Relaxed structures: PdSb

One point defect at a time was put into PdSb: Pd vacancy; Sb-on-Pd antisite. The perfect cell has 32 atoms. Its lattice was held, and the atoms relaxed.

A neutral Pd vacancy in PdSb (P63/mmc), 32-atom cell, relaxed in PBEsol (VASP):
{"group": "P-3m1", "cell": {"a": 8.175, "c": 11.147}, "sites": [["Pd", "1b", 0, 0, 0.5], ["Pd", "2c", 0, 0, 0.239], ["Pd", "3e", 0, 0.5, 0], ["Pd", "3f", 0, 0.5, 0.5], ["Pd", "6i", 0.0077, 0.5039, 0.2504], ["Sb", "2d", "1/3", "2/3", 0.3743], ["Sb", "2d", "1/3", "2/3", 0.8711], ["Sb", "6i", 0.165, 0.33, 0.6272], ["Sb", "6i", 0.1651, 0.3302, 0.1218]]}

A neutral Sb-on-Pd antisite in PdSb (P63/mmc), 32-atom cell, relaxed in PBEsol (VASP):
{"group": "P-3m1", "cell": {"a": 8.175, "c": 11.147}, "sites": [["Pd", "1b", 0, 0, 0.5], ["Pd", "2c", 0, 0, 0.2484], ["Pd", "3e", 0, 0.5, 0], ["Pd", "3f", 0, 0.5, 0.5], ["Pd", "6i", 0.0067, 0.5033, 0.7474], ["Sb", "1a", 0, 0, 0], ["Sb", "2d", "1/3", "2/3", 0.3785], ["Sb", "2d", "1/3", "2/3", 0.876], ["Sb", "6i", 0.1658, 0.3316, 0.6235], ["Sb", "6i", 0.177, 0.3539, 0.1346]]}
